Relaxed structures: ZrO2

In ZrO2, every Zr atom was replaced by Ti, Sn or Hf. Each began in the structure of ZrO2, and the atoms and the lattice relaxed within its symmetry.

ZrO2 (Fm-3m), unstable to distortion according to a learned potential, relaxed in PBE (SIESTA):
{"group": "Fm-3m", "cell": {"a": 5.126}, "sites": [["O", "8c", 0.25, 0.25, 0.25], ["Zr", "4a", 0, 0, 0]]}

SnO2 (Fm-3m), unstable to distortion according to a learned potential, relaxed in PBE (SIESTA):
{"group": "Fm-3m", "cell": {"a": 5.193}, "sites": [["O", "8c", 0.25, 0.25, 0.25], ["Sn", "4a", 0, 0, 0]]}

SnO2 (Fm-3m), held on the lattice of ZrO2, relaxed in PBE (SIESTA):
{"group": "Fm-3m", "cell": {"a": 5.126}, "sites": [["O", "8c", 0.25, 0.25, 0.25], ["Sn", "4a", 0, 0, 0]]}
